Relaxed structures: ZrSnS4

A uniaxial stress strained a sheet of ZrSnS4 in its plane, at right angles to a shortest lattice vector. Positive strain is tensile. The atoms and the rest of the lattice relaxed, so that the only stress is the imposed one.

A sheet of ZrSnS4, -1% uniaxial strain in its plane, at right angles to a shortest lattice vector, relaxed in PBE (VASP):
6
Lattice="6.4116 0 0 0 3.6865 0 0 0 15.9499" pbc="T T F"
S 2.17 0 6.502
S 5.393 1.843 6.503
Zr 0 0 7.975
Sn 3.206 1.843 7.975
S 4.242 0 9.448
S 1.018 1.843 9.447

A sheet of ZrSnS4, +1% uniaxial strain in its plane, at right angles to a shortest lattice vector, relaxed in PBE (VASP):
6
Lattice="6.5412 0 0 0 3.6722 0 0 0 15.9499" pbc="T T F"
S 2.209 0 6.517
S 5.496 1.836 6.518
Zr 0 0 7.975
Sn 3.271 1.836 7.975
S 4.332 0 9.433
S 1.045 1.836 9.432

A sheet of ZrSnS4, +2% uniaxial strain in its plane, at right angles to a shortest lattice vector, relaxed in PBE (VASP):
6
Lattice="6.6059 0 0 0 3.666 0 0 0 15.9499" pbc="T T F"
S 2.229 0 6.525
S 5.549 1.833 6.525
Zr 0 0 7.975
Sn 3.303 1.833 7.975
S 4.377 0 9.425
S 1.057 1.833 9.425

A sheet of ZrSnS4, +2% uniaxial strain in its plane, at right angles to a shortest lattice vector, other dimensions held, relaxed in PBE (VASP):
6
Lattice="6.6059 0 0 0 3.679 0 0 0 15.9499" pbc="T T F"
S 2.23 0 6.527
S 5.549 1.84 6.529
Zr 0 0 7.975
Sn 3.303 1.84 7.975
S 4.376 0 9.423
S 1.057 1.84 9.421
